Relaxed structures: GaAs

Hydrostatic pressure was applied to GaAs. The atoms and the lattice relaxed at each pressure.

GaAs (Pa-3), at 1.5 GPa, relaxed in r2SCAN (VASP):
{"group": "Pa-3", "cell": {"a": 6.913}, "sites": [["As", "8c", 0.1425, 0.1425, 0.1425], ["Ga", "8c", 0.1563, 0.6563, 0.8437]]}

GaAs (Pa-3), at 1.5 GPa, relaxed in PBE (GPAW):
{"group": "Pa-3", "cell": {"a": 7.013}, "sites": [["As", "8c", 0.1392, 0.1392, 0.1392], ["Ga", "8c", 0.1589, 0.6589, 0.8411]]}

GaAs (Pa-3), at 3 GPa, relaxed in r2SCAN (VASP):
{"group": "Pa-3", "cell": {"a": 6.869}, "sites": [["As", "8c", 0.1423, 0.1423, 0.1423], ["Ga", "8c", 0.1557, 0.6557, 0.8443]]}

GaAs (Pa-3), at 3 GPa, relaxed in PBE (GPAW):
{"group": "Pa-3", "cell": {"a": 6.963}, "sites": [["As", "8c", 0.139, 0.139, 0.139], ["Ga", "8c", 0.1582, 0.6582, 0.8418]]}

GaAs (Pa-3), at 6 GPa, relaxed in r2SCAN (VASP):
{"group": "Pa-3", "cell": {"a": 6.791}, "sites": [["As", "8c", 0.1424, 0.1424, 0.1424], ["Ga", "8c", 0.1542, 0.6542, 0.8458]]}

GaAs (Pa-3), at 6 GPa, relaxed in PBE (GPAW):
{"group": "Pa-3", "cell": {"a": 6.877}, "sites": [["As", "8c", 0.1388, 0.1388, 0.1388], ["Ga", "8c", 0.1569, 0.6569, 0.8431]]}
